Relaxed structures: PtPdSi2

In PtPdSi2, every Pd atom was replaced by Ni or Ir. Each began in the structure of PtPdSi2, and the atoms and the lattice relaxed within its symmetry.

PtNiSi2 (Pmn21), held on the lattice of PtPdSi2, relaxed in PBEsol (VASP):
{"group": "Pmn2_1", "cell": {"a": 3.559, "b": 5.544, "c": 5.967}, "sites": [["Ni", "2a", 0, 0.7458, 0.8025], ["Pt", "2a", 0, 0.2501, 0.6901], ["Si", "2a", 0, 0.4312, 0.085], ["Si", "2a", 0, 0.929, 0.4224]]}
